Relaxed structures: HfO2

Films of HfO2 with (100) faces were cut to different thicknesses. Each has the bulk's composition, and bare surfaces. The in-plane lattice was held at the bulk's, and all atoms relaxed.

The (100) surface of HfO2 (P42/nmc), 5.3 Å film, relaxed in PBEsol (VASP):
9
Lattice="3.5522 0 0 0 5.131 0 0 0 16.5522" pbc="T T F"
O 0 3.638 6.43
O 0 1.198 6.549
Hf 1.776 2.555 6.672
Hf 0 0.049 8.276
O 1.776 1.317 8.276
O 1.776 3.887 8.276
Hf 1.776 2.555 9.88
O 0 1.198 10.003
O 0 3.638 10.122

The (100) surface of HfO2 (P42/nmc), 8.9 Å film, relaxed in PBEsol (VASP):
15
Lattice="3.5522 0 0 0 5.131 0 0 0 20.1044" pbc="T T F"
O 0 3.781 6.429
O 0 1.348 6.484
Hf 1.776 2.649 6.722
Hf 0 0.039 8.062
O 1.776 1.381 8.266
O 1.776 3.984 8.255
O 0 0.77 10.052
Hf 1.776 2.407 10.052
O 0 3.323 10.052
O 1.776 1.381 11.838
O 1.776 3.984 11.849
Hf 0 0.039 12.042
Hf 1.776 2.649 13.382
O 0 1.348 13.62
O 0 3.781 13.675
